Ni4CuIn5 (P4/m)

Ni4CuIn5 was derived from Ni4CuAl5 (P4/m; itself made from NiAl by substitution) by replacing Al by In.

r2SCAN: meta-GGA DFT (VASP), gave the structure
SevenNet-0: machine-learned potential, relaxed for itself
LDA: plane-wave DFT (GPAW), relaxed for itself

Computing times, on virtual CPUs of a shared Intel Xeon server
Method | k-points | One run
r2SCAN (VASP) | 5×5×10 | not given
LDA (GPAW) | 5×5×10 | 2.4 min on 6 CPUs
TPSS (VASP) | 5×5×10 | not given
SevenNet-0 | n/a | under 1 s on 1 CPU
One run is the wall time to compute the 10-atom cell from scratch, at fixed geometry with those k-points, plus any analysis of its bands, orbitals and charges, which differs between methods.

The properties listed below are for a state with no moment on Ni. The density of states is a broadened average over interpolated bands, and can be 20% or more from the value at the Fermi level itself.

Method | Formation energy (eV/atom) | Volume per atom (Å³) | Bulk modulus (GPa) | Density of states at E_F (states/eV per atom)
r2SCAN | −0.090 | 15.42 | n/a | 0.35
SevenNet-0 | −0.089 | 15.85 | 122 | n/a
LDA | −0.126 | 14.56 | n/a | 0.35

It has no band gap in r2SCAN, and the states at the Fermi level are mainly Ni d. Local-orbital vdW-DF in the program SIESTA disagrees on the formation energy, giving 0.106 eV/atom.

At 0 K, SevenNet-0 finds no imaginary vibration in a supercell of 40 atoms.

The crystal is tetragonal (P4/m). Its primitive cell in JSON:
{"lattice_angstrom": [[7.0043, 0.0, 0.0], [0.0, 7.0043, 0.0], [0.0, 0.0, 3.1436]], "species": ["In", "In", "In", "In", "In", "Ni", "Ni", "Ni", "Ni", "Cu"], "fractional": [[0.5, 0.5, 0.5], [0.3084, 0.8997, 0.5], [0.1003, 0.3084, 0.5], [0.8997, 0.6916, 0.5], [0.6916, 0.1003, 0.5], [0.7967, 0.3906, 0.0], [0.6094, 0.7967, 0.0], [0.3906, 0.2033, 0.0], [0.2033, 0.6094, 0.0], [0.0, 0.0, 0.0]]}